ScRh6Ga5 (Cmmm)

The starting structure is a calculated one from the Alexandria database (agm006100558).

How was it computed?
The geometry is from r2SCAN (our DFT code, 500 eV cutoff) under symmetry constraints. Single-point runs followed with the hybrid HSE06 (our DFT code). Values from PBEsol (our DFT code) and the machine-learned potential PET-OMat-S follow a separate relaxation.

Computing times, on virtual CPUs of a shared AMD EPYC server
Method | k-points | One run
r2SCAN (our DFT code) | 7×7×5 | 78 s on 1 CPU
r2SCAN (GPAW) | 7×7×5 | not given
PBEsol (our DFT code) | 7×7×5 | 49 s on 1 CPU
MS0 (VASP) | 7×7×5 | not given
r2SCAN+SOC (our DFT code) | 7×7×5 | 58 s on 4 CPUs
HSE06 (our DFT code) | 7×7×5 | 81 s on 8 CPUs
HISS (our DFT code) | 7×7×5 | 1.8 min on 8 CPUs
PET-OMat-S | n/a | under 1 s on 1 CPU
One run is the wall time to compute the 12-atom cell from scratch, at fixed geometry with those k-points, plus any analysis of its bands, orbitals and charges, which differs between methods.

HSE06 tends to make a metal's bands too wide and its moments too large, so a GGA is often nearer to measurement. The density of states is a broadened average over interpolated bands, and can be 20% or more from the value at the Fermi level itself.

Where are the atoms?
The crystal is orthorhombic (Cmmm). Its primitive cell in POSCAR format:
ScRh6Ga5
1.0
2.1417 -6.415 0
2.1417 6.415 0
0 0 6.0828
Sc Ga Rh
1 5 6
Direct
0 0 0
0 0 0.5
0.6639 0.3361 0
0.3361 0.6639 0
0.6654 0.3346 0.5
0.3346 0.6654 0.5
0.5 0.5 0.262
0.5 0.5 0.738
0.8291 0.1709 0.2542
0.1709 0.8291 0.7458
0.1709 0.8291 0.2542
0.8291 0.1709 0.7458

What is known of its stability?
At 0 K, PBEsol finds no imaginary vibration at the zone centre.

What does the calculation predict?
Property | r2SCAN | HSE06 | PBEsol | PET-OMat-S
Formation energy (eV/atom) | −0.849 | n/a | −0.816 | −0.771
Volume per atom (Å³) | 13.93 | n/a | 13.77 | 14.38
Bulk modulus (GPa) | n/a | n/a | 204 | 170
Density of states within 0.4 eV of E_F (states/eV per atom) | 0.34 | 0.24 | 0.37 | n/a
Shear modulus (GPa) | n/a | n/a | 77 | 59
Debye temperature from elasticity (K) | n/a | n/a | 383 | 339

It has no band gap in r2SCAN, and the states at the Fermi level are mainly Rh d. It has none in HSE06 or HISS either.